MgZn3Se2Te2 (P3m1)

MgZn3Se2Te2 was built from MgCd3Se2Te2 (P3m1; itself made from CdTe by substitution) by replacing Cd by Zn.

GPAW relaxed the cell in PBEsol, with GPAW's PBE PAW data sets, plane waves to 550 eV, Gaussian smearing of 0.02 eV. A copy was also relaxed with the machine-learned potential PET-OMat-S.

Computing times, on virtual CPUs of a shared server
Method | k-points | One run
PBEsol (GPAW) | 7×7×1 | 6.4 min on 4 CPUs
PET-OMat-S | n/a | under 1 s on 1 CPU
One run is the wall time to compute the 16-atom cell from scratch, at fixed geometry with those k-points, plus any analysis of its bands, orbitals and charges, which differs between methods.

Spin-orbit coupling is left out of the properties listed below, though the crystal holds Te.

Trigonal, P3m1 (No. 156), with a = 4.180 Å, c = 27.650 Å
Mg 1b (1/3, 2/3, 0.7347), 1c (2/3, 1/3, 0.8788)
Se 1c (2/3, 1/3, 0.2313), 1b (1/3, 2/3, 0.3461), 1c (2/3, 1/3, 0.4607), 1c (2/3, 1/3, 0.7042)
Zn 1b (1/3, 2/3, 0.0142), 1c (2/3, 1/3, 0.1429), 1b (1/3, 2/3, 0.2573), 1c (2/3, 1/3, 0.3720), 1b (1/3, 2/3, 0.4867), 1c (2/3, 1/3, 0.6161)
Te 1b (1/3, 2/3, 0.1087), 1b (1/3, 2/3, 0.5818), 1b (1/3, 2/3, 0.8351), 1c (2/3, 1/3, 0.9796)

At 0 K, PET-OMat-S finds no imaginary vibration in a supercell of 64 atoms.

Property | PBEsol | PET-OMat-S
Band gap (eV) | 0.71 | n/a
Formation energy (eV/atom) | −0.614 | −0.675
Volume per atom (Å³) | 26.15 | 27.58
Bulk modulus (GPa) | n/a | 44

In PBEsol the gap is direct; the valence edge is mainly Te p; the conduction edge is mainly Zn s and Se s. Local-orbital PBEsol in the program CP2K has no result, as its relaxation didn't settle in 14 steps.